Relaxed structures: MgZn2Te3

In MgZn2Te3, every Te atom was replaced by O, S or Se. Each began in the structure of MgZn2Te3, and the atoms and the lattice relaxed within its symmetry.

MgZn2Te3 (P-4m2), relaxed in r2SCAN (our DFT code):
{"group": "P-4m2", "cell": {"a": 4.392, "c": 18.802}, "sites": [["Mg", "2g", 0, 0.5, 0.9099], ["Te", "1b", 0.5, 0.5, 0], ["Te", "1d", 0, 0, 0.5], ["Te", "2e", 0, 0, 0.1805], ["Te", "2f", 0.5, 0.5, 0.3404], ["Zn", "2g", 0, 0.5, 0.2605], ["Zn", "2g", 0, 0.5, 0.5798]]}

MgZn2Te3 (P-4m2), relaxed in BEEF-vdW (VASP):
{"group": "P-4m2", "cell": {"a": 4.47, "c": 19.077}, "sites": [["Mg", "2g", 0, 0.5, 0.911], ["Te", "1b", 0.5, 0.5, 0], ["Te", "1d", 0, 0, 0.5], ["Te", "2e", 0, 0, 0.178], ["Te", "2f", 0.5, 0.5, 0.3391], ["Zn", "2g", 0, 0.5, 0.2586], ["Zn", "2g", 0, 0.5, 0.5805]]}

MgZn2Te3 (P-4m2), relaxed in r2SCAN+D3(BJ) (our DFT code):
{"group": "P-4m2", "cell": {"a": 4.365, "c": 18.696}, "sites": [["Mg", "2g", 0, 0.5, 0.9098], ["Te", "1b", 0.5, 0.5, 0], ["Te", "1d", 0, 0, 0.5], ["Te", "2e", 0, 0, 0.1805], ["Te", "2f", 0.5, 0.5, 0.3405], ["Zn", "2g", 0, 0.5, 0.2606], ["Zn", "2g", 0, 0.5, 0.5798]]}

MgZn2O3 (P-4m2), relaxed in r2SCAN (our DFT code):
{"group": "P-4m2", "cell": {"a": 3.228, "c": 13.603}, "sites": [["Mg", "2g", 0, 0.5, 0.9161], ["O", "1b", 0.5, 0.5, 0], ["O", "1d", 0, 0, 0.5], ["O", "2e", 0, 0, 0.166], ["O", "2f", 0.5, 0.5, 0.3334], ["Zn", "2g", 0, 0.5, 0.25], ["Zn", "2g", 0, 0.5, 0.5833]]}

MgZn2O3 (P-4m2), relaxed in PBEsol (our DFT code):
{"group": "P-4m2", "cell": {"a": 3.23, "c": 13.588}, "sites": [["Mg", "2g", 0, 0.5, 0.9156], ["O", "1b", 0.5, 0.5, 0], ["O", "1d", 0, 0, 0.5], ["O", "2e", 0, 0, 0.1669], ["O", "2f", 0.5, 0.5, 0.3338], ["Zn", "2g", 0, 0.5, 0.2505], ["Zn", "2g", 0, 0.5, 0.5831]]}

MgZn2O3 (P-4m2), relaxed in BEEF-vdW (VASP):
{"group": "P-4m2", "cell": {"a": 3.289, "c": 13.858}, "sites": [["Mg", "2g", 0, 0.5, 0.9173], ["O", "1b", 0.5, 0.5, 0], ["O", "1d", 0, 0, 0.5], ["O", "2e", 0, 0, 0.1635], ["O", "2f", 0.5, 0.5, 0.3322], ["Zn", "2g", 0, 0.5, 0.2481], ["Zn", "2g", 0, 0.5, 0.5839]]}

MgZn2O3 (P-4m2), relaxed in r2SCAN+D3(BJ) (our DFT code):
{"group": "P-4m2", "cell": {"a": 3.217, "c": 13.554}, "sites": [["Mg", "2g", 0, 0.5, 0.9162], ["O", "1b", 0.5, 0.5, 0], ["O", "1d", 0, 0, 0.5], ["O", "2e", 0, 0, 0.1658], ["O", "2f", 0.5, 0.5, 0.3333], ["Zn", "2g", 0, 0.5, 0.2498], ["Zn", "2g", 0, 0.5, 0.5834]]}

MgZn2S3 (P-4m2), relaxed in r2SCAN (our DFT code):
{"group": "P-4m2", "cell": {"a": 3.867, "c": 16.501}, "sites": [["Mg", "2g", 0, 0.5, 0.9105], ["S", "1b", 0.5, 0.5, 0], ["S", "1d", 0, 0, 0.5], ["S", "2e", 0, 0, 0.1788], ["S", "2f", 0.5, 0.5, 0.3396], ["Zn", "2g", 0, 0.5, 0.2594], ["Zn", "2g", 0, 0.5, 0.5802]]}

MgZn2S3 (P-4m2), relaxed in PBEsol (our DFT code):
{"group": "P-4m2", "cell": {"a": 3.845, "c": 16.452}, "sites": [["Mg", "2g", 0, 0.5, 0.9098], ["S", "1b", 0.5, 0.5, 0], ["S", "1d", 0, 0, 0.5], ["S", "2e", 0, 0, 0.1803], ["S", "2f", 0.5, 0.5, 0.3403], ["Zn", "2g", 0, 0.5, 0.2603], ["Zn", "2g", 0, 0.5, 0.5799]]}

MgZn2S3 (P-4m2), relaxed in BEEF-vdW (VASP):
{"group": "P-4m2", "cell": {"a": 3.919, "c": 16.691}, "sites": [["Mg", "2g", 0, 0.5, 0.9117], ["S", "1b", 0.5, 0.5, 0], ["S", "1d", 0, 0, 0.5], ["S", "2e", 0, 0, 0.1762], ["S", "2f", 0.5, 0.5, 0.3383], ["Zn", "2g", 0, 0.5, 0.2574], ["Zn", "2g", 0, 0.5, 0.5808]]}

MgZn2S3 (P-4m2), relaxed in r2SCAN+D3(BJ) (our DFT code):
{"group": "P-4m2", "cell": {"a": 3.846, "c": 16.422}, "sites": [["Mg", "2g", 0, 0.5, 0.9105], ["S", "1b", 0.5, 0.5, 0], ["S", "1d", 0, 0, 0.5], ["S", "2e", 0, 0, 0.1788], ["S", "2f", 0.5, 0.5, 0.3397], ["Zn", "2g", 0, 0.5, 0.2594], ["Zn", "2g", 0, 0.5, 0.5802]]}

MgZn2Se3 (P-4m2), relaxed in PBEsol (our DFT code):
{"group": "P-4m2", "cell": {"a": 4.042, "c": 17.305}, "sites": [["Mg", "2g", 0, 0.5, 0.91], ["Se", "1b", 0.5, 0.5, 0], ["Se", "1d", 0, 0, 0.5], ["Se", "2e", 0, 0, 0.1801], ["Se", "2f", 0.5, 0.5, 0.3401], ["Zn", "2g", 0, 0.5, 0.2601], ["Zn", "2g", 0, 0.5, 0.58]]}

MgZn2Se3 (P-4m2), relaxed in BEEF-vdW (VASP):
{"group": "P-4m2", "cell": {"a": 4.134, "c": 17.617}, "sites": [["Mg", "2g", 0, 0.5, 0.9117], ["Se", "1b", 0.5, 0.5, 0], ["Se", "1d", 0, 0, 0.5], ["Se", "2e", 0, 0, 0.1763], ["Se", "2f", 0.5, 0.5, 0.3384], ["Zn", "2g", 0, 0.5, 0.2575], ["Zn", "2g", 0, 0.5, 0.5808]]}

MgZn2Se3 (P-4m2), relaxed in r2SCAN+D3(BJ) (our DFT code):
{"group": "P-4m2", "cell": {"a": 4.04, "c": 17.259}, "sites": [["Mg", "2g", 0, 0.5, 0.9106], ["Se", "1b", 0.5, 0.5, 0], ["Se", "1d", 0, 0, 0.5], ["Se", "2e", 0, 0, 0.1787], ["Se", "2f", 0.5, 0.5, 0.3396], ["Zn", "2g", 0, 0.5, 0.2592], ["Zn", "2g", 0, 0.5, 0.5802]]}
